Relaxed structures: AuSn2Bi

The crystal structure of AuSn2Bi was changed from P21/m to P4/mmm or R-3m. The composition was held, and the atoms and the lattice relaxed within each structure's symmetry.

AuSn2Bi (P21/m), relaxed in r2SCAN (VASP) (doubtful: it relaxed to a cell whose proportions differ from the given one's by over 8%):
{"group": "P2_1/m", "cell": {"a": 4.38, "b": 8.29, "c": 6.1, "beta": 110.78}, "sites": [["Au", "2e", 0.3068, 0.75, 0.4051], ["Bi", "2e", 0.1081, 0.25, 0.1147], ["Sn", "4f", 0.3046, 0.0247, 0.7269]]}

AuSn2Bi (P4/mmm), relaxed in r2SCAN (VASP):
{"group": "P4/mmm", "cell": {"a": 3.491, "c": 8.414}, "sites": [["Au", "1a", 0, 0, 0], ["Bi", "1b", 0, 0, 0.5], ["Sn", "2h", 0.5, 0.5, 0.2062]]}

AuSn2Bi (P4/mmm), relaxed in TM (VASP):
{"group": "P4/mmm", "cell": {"a": 3.442, "c": 8.271}, "sites": [["Au", "1a", 0, 0, 0], ["Bi", "1b", 0, 0, 0.5], ["Sn", "2h", 0.5, 0.5, 0.2071]]}

AuSn2Bi (P4/mmm), relaxed in BLYP (SIESTA):
{"group": "P4/mmm", "cell": {"a": 3.624, "c": 8.705}, "sites": [["Au", "1a", 0, 0, 0], ["Bi", "1b", 0, 0, 0.5], ["Sn", "2h", 0.5, 0.5, 0.2053]]}

AuSn2Bi (R-3m), unstable to distortion according to a learned potential, relaxed in r2SCAN (VASP):
{"group": "R-3m", "cell": {"a": 3.627, "c": 30.009}, "sites": [["Au", "3a", 0, 0, 0], ["Bi", "3b", 0, 0, 0.5], ["Sn", "6c", 0, 0, 0.3952]]}

AuSn2Bi (R-3m), unstable to distortion according to a learned potential, relaxed in TM (VASP) (doubtful: it relaxed to a cell whose proportions differ from the given one's by over 8%):
{"group": "R-3m", "cell": {"a": 3.335, "c": 31.923}, "sites": [["Au", "3a", 0, 0, 0], ["Bi", "3b", 0, 0, 0.5], ["Sn", "6c", 0, 0, 0.4005]]}

AuSn2Bi (R-3m), unstable to distortion according to a learned potential, relaxed in BLYP (SIESTA):
{"group": "R-3m", "cell": {"a": 3.778, "c": 30.935}, "sites": [["Au", "3a", 0, 0, 0], ["Bi", "3b", 0, 0, 0.5], ["Sn", "6c", 0, 0, 0.3949]]}
